Crystal record: MoPtSe4 (P2/m)

MoPtSe4 was built from VPtSe4 (P2/m; itself made from PtS2 by substitution) by replacing V by Nb, then replacing Nb by Mo.

How was it computed?
Structure relaxed by rVV10 in the program VASP.

Computing times, on virtual CPUs of a shared Intel Xeon (Granite Rapids) server
Method | k-points | One run
rVV10 (VASP) | 7×11×7 | 2 min on 4 CPUs
r2SCAN+rVV10 (VASP) | 7×11×7 | 7.1 min on 2 CPUs
One run is the wall time to compute the 6-atom cell from scratch, at fixed geometry with those k-points, plus any analysis of its bands, orbitals and charges, which differs between methods.

A machine-learned potential finds that this structure, once disturbed, distorts and gains at least 105 meV per atom. The density of states is a broadened average over interpolated bands, and can be 20% or more from the value at the Fermi level itself. The geometry comes from the rVV10 functional, which tends to make lattice constants too large, by up to about 3%.

Where are the atoms?
The crystal is monoclinic (P2/m). Its primitive cell in fractional coordinates:
a, b, c = 5.587, 3.616, 6.652 Å; α, β, γ = 90°, 91.25°, 90°
Mo 0 0 0
Se 0.2627 0.5 0.8312
Se 0.7485 0 0.6709
Se 0.2515 0 0.3291
Se 0.7373 0.5 0.1688
Pt 0 0.5 0.5

What does the calculation predict?
Formation energy (eV/atom): rVV10 gives −0.234
Volume per atom (Å³): rVV10 gives 22.39
Density of states at E_F (states/eV per atom): rVV10 gives 0.64

It has no band gap in rVV10, and the states at the Fermi level are mainly Mo d and Se p. The tight-binding model GFN1-xTB has no result, as it relaxes the crystal to another structure.